Relaxed structures: MgZn2O3

Biaxial strain was applied to MgZn2O3 in the (0001) plane. Positive strain is tensile. Indices refer to the conventional cell of the ordered crystal (P3m1). On the cubic axes of the simpler crystal in which Mg and Zn aren't told apart, (0001) is of the type {111}. The atoms and the rest of the lattice relaxed, so that the only stress is the imposed one.

MgZn2O3 (P3m1), -0.75% biaxial strain in the (0001) plane, relaxed in PBE (VASP):
{"group": "P3m1", "cell": {"a": 3.246, "c": 8.019}, "sites": [["Mg", "1a", 0, 0, 0.9979], ["O", "1a", 0, 0, 0.2459], ["O", "1b", "1/3", "2/3", 0.5831], ["O", "1c", "2/3", "1/3", 0.9193], ["Zn", "1b", "1/3", "2/3", 0.3339], ["Zn", "1c", "2/3", "1/3", 0.6699]]}

MgZn2O3 (P3m1), +0.75% biaxial strain in the (0001) plane, relaxed in PBE (VASP):
{"group": "P3m1", "cell": {"a": 3.295, "c": 7.933}, "sites": [["Mg", "1a", 0, 0, 0.9964], ["O", "1a", 0, 0, 0.2479], ["O", "1b", "1/3", "2/3", 0.585], ["O", "1c", "2/3", "1/3", 0.9208], ["Zn", "1b", "1/3", "2/3", 0.3321], ["Zn", "1c", "2/3", "1/3", 0.6679]]}

MgZn2O3 (P3m1), +1.5% biaxial strain in the (0001) plane, relaxed in PBE (VASP):
{"group": "P3m1", "cell": {"a": 3.32, "c": 7.891}, "sites": [["Mg", "1a", 0, 0, 0.9957], ["O", "1a", 0, 0, 0.2489], ["O", "1b", "1/3", "2/3", 0.5858], ["O", "1c", "2/3", "1/3", 0.9214], ["Zn", "1b", "1/3", "2/3", 0.3313], ["Zn", "1c", "2/3", "1/3", 0.6669]]}

MgZn2O3 (P3m1), +1.5% biaxial strain in the (0001) plane, other dimensions held, relaxed in PBE (VASP):
{"group": "P3m1", "cell": {"a": 3.32, "c": 7.976}, "sites": [["Mg", "1a", 0, 0, 0.9963], ["O", "1a", 0, 0, 0.2481], ["O", "1b", "1/3", "2/3", 0.5851], ["O", "1c", "2/3", "1/3", 0.9206], ["Zn", "1b", "1/3", "2/3", 0.3322], ["Zn", "1c", "2/3", "1/3", 0.6677]]}
